Relaxed structures: HfSi5N8

Biaxial strain was applied to HfSi5N8 in the (001) plane. Positive strain is tensile. Indices refer to the conventional cell of the ordered crystal (Pm). The atoms and the rest of the lattice relaxed, so that the only stress is the imposed one.

HfSi5N8 (Pm), +1.2% biaxial strain in the (001) plane, relaxed in PBEsol (VASP):
{"group": "Pm", "cell": {"a": 7.785, "b": 3.022, "c": 7.865, "beta": 118.72}, "sites": [["Hf", "1b", 0.1742, 0.5, 0.4107], ["N", "1a", 0.2896, 0, 0.9674], ["N", "1a", 0.6678, 0, 0.335], ["N", "1a", 0.6789, 0, 0.7088], ["N", "1a", 0.9976, 0, 0.3107], ["N", "1b", 0.3472, 0.5, 0.2856], ["N", "1b", 0.3544, 0.5, 0.6988], ["N", "1b", 0.6946, 0.5, 0.0317], ["N", "1b", 0.9715, 0.5, 0.661], ["Si", "1a", 0.412, 0, 0.2226], ["Si", "1a", 0.752, 0, 0.1662], ["Si", "1a", 0.825, 0, 0.5891], ["Si", "1b", 0.2309, 0.5, 0.8319], ["Si", "1b", 0.6042, 0.5, 0.7805]]}

HfSi5N8 (Pm), +2.4% biaxial strain in the (001) plane, relaxed in PBEsol (VASP):
{"group": "Pm", "cell": {"a": 7.761, "b": 3.057, "c": 7.932, "beta": 119.07}, "sites": [["Hf", "1b", 0.234, 0.5, 0.4107], ["N", "1a", 0.031, 0, 0.7116], ["N", "1a", 0.3172, 0, 0.3174], ["N", "1a", 0.6685, 0, 0.3343], ["N", "1a", 0.6734, 0, 0.9638], ["N", "1b", 0.3369, 0.5, 0.0351], ["N", "1b", 0.3434, 0.5, 0.6988], ["N", "1b", 0.6915, 0.5, 0.6608], ["N", "1b", 0.9362, 0.5, 0.2775], ["Si", "1a", 0.4166, 0, 0.1688], ["Si", "1a", 0.7656, 0, 0.5892], ["Si", "1a", 0.8103, 0, 0.2174], ["Si", "1b", 0.1767, 0.5, 0.7847], ["Si", "1b", 0.5986, 0.5, 0.8298]]}

HfSi5N8 (Pm), +3.6% biaxial strain in the (001) plane, relaxed in PBEsol (VASP):
{"group": "Pm", "cell": {"a": 7.735, "b": 3.093, "c": 7.887, "beta": 117.96}, "sites": [["Hf", "1b", 0.2315, 0.5, 0.4105], ["N", "1a", 0.0321, 0, 0.7144], ["N", "1a", 0.3204, 0, 0.3233], ["N", "1a", 0.6695, 0, 0.9606], ["N", "1a", 0.6697, 0, 0.3337], ["N", "1b", 0.3367, 0.5, 0.0383], ["N", "1b", 0.3427, 0.5, 0.6989], ["N", "1b", 0.6936, 0.5, 0.6606], ["N", "1b", 0.9343, 0.5, 0.27], ["Si", "1a", 0.4189, 0, 0.1713], ["Si", "1a", 0.7673, 0, 0.5894], ["Si", "1a", 0.8101, 0, 0.2125], ["Si", "1b", 0.177, 0.5, 0.7887], ["Si", "1b", 0.5964, 0.5, 0.8279]]}

HfSi5N8 (Pm), +3.6% biaxial strain in the (001) plane, other dimensions held, relaxed in PBEsol (VASP):
{"group": "Pm", "cell": {"a": 7.869, "b": 3.093, "c": 8.052, "beta": 118.86}, "sites": [["Hf", "1b", 0.1779, 0.5, 0.4101], ["N", "1a", 0.0029, 0, 0.3157], ["N", "1a", 0.2893, 0, 0.9636], ["N", "1a", 0.6673, 0, 0.3343], ["N", "1a", 0.6775, 0, 0.7114], ["N", "1b", 0.3436, 0.5, 0.2779], ["N", "1b", 0.3533, 0.5, 0.6977], ["N", "1b", 0.6989, 0.5, 0.0358], ["N", "1b", 0.9676, 0.5, 0.6615], ["Si", "1a", 0.4095, 0, 0.2167], ["Si", "1a", 0.7566, 0, 0.1709], ["Si", "1a", 0.8215, 0, 0.5896], ["Si", "1b", 0.2291, 0.5, 0.8291], ["Si", "1b", 0.605, 0.5, 0.7856]]}
